Relaxed structures: CsHgInBr6

In CsHgInBr6, every Cs atom was replaced by Na, K or Rb. Each began in the structure of CsHgInBr6, and the atoms and the lattice relaxed within its symmetry.

CsHgInBr6 (P312), relaxed in r2SCAN+D3(BJ)-ATM:
{"group": "P312", "cell": {"a": 7.079, "c": 8.146}, "sites": [["Br", "6l", 0.32, 0.0244, 0.6938], ["Cs", "1c", "1/3", "2/3", 0], ["Hg", "1f", "2/3", "1/3", 0.5], ["In", "1b", 0, 0, 0.5]]}

NaHgInBr6 (P312), relaxed in PBEsol:
{"group": "P312", "cell": {"a": 6.973, "c": 6.529}, "sites": [["Br", "6l", 0.3214, 0.0177, 0.7401], ["Hg", "1f", "2/3", "1/3", 0.5], ["In", "1b", 0, 0, 0.5], ["Na", "1c", "1/3", "2/3", 0]]}

KHgInBr6 (P312), relaxed in PBEsol:
{"group": "P312", "cell": {"a": 7.07, "c": 7.153}, "sites": [["Br", "6l", 0.3213, 0.0294, 0.7206], ["Hg", "1f", "2/3", "1/3", 0.5], ["In", "1b", 0, 0, 0.5], ["K", "1c", "1/3", "2/3", 0]]}

RbHgInBr6 (P312), relaxed in PBEsol:
{"group": "P312", "cell": {"a": 7.074, "c": 7.586}, "sites": [["Br", "6l", 0.3212, 0.0294, 0.7078], ["Hg", "1f", "2/3", "1/3", 0.5], ["In", "1b", 0, 0, 0.5], ["Rb", "1c", "1/3", "2/3", 0]]}

RbHgInBr6 (P312), relaxed in r2SCAN+D3(BJ)-ATM:
{"group": "P312", "cell": {"a": 7.114, "c": 7.45}, "sites": [["Br", "6l", 0.3201, 0.0293, 0.7127], ["Hg", "1f", "2/3", "1/3", 0.5], ["In", "1b", 0, 0, 0.5], ["Rb", "1c", "1/3", "2/3", 0]]}

RbHgInBr6 (P312), held on the lattice of CsHgInBr6, relaxed in r2SCAN:
{"group": "P312", "cell": {"a": 7.119, "c": 8.244}, "sites": [["Br", "6l", 0.3194, 0.021, 0.6913], ["Hg", "1f", "2/3", "1/3", 0.5], ["In", "1b", 0, 0, 0.5], ["Rb", "1c", "1/3", "2/3", 0]]}

RbHgInBr6 (P312), held on the lattice of CsHgInBr6, relaxed in PBEsol:
{"group": "P312", "cell": {"a": 7.07, "c": 8.082}, "sites": [["Br", "6l", 0.3209, 0.0239, 0.6944], ["Hg", "1f", "2/3", "1/3", 0.5], ["In", "1b", 0, 0, 0.5], ["Rb", "1c", "1/3", "2/3", 0]]}
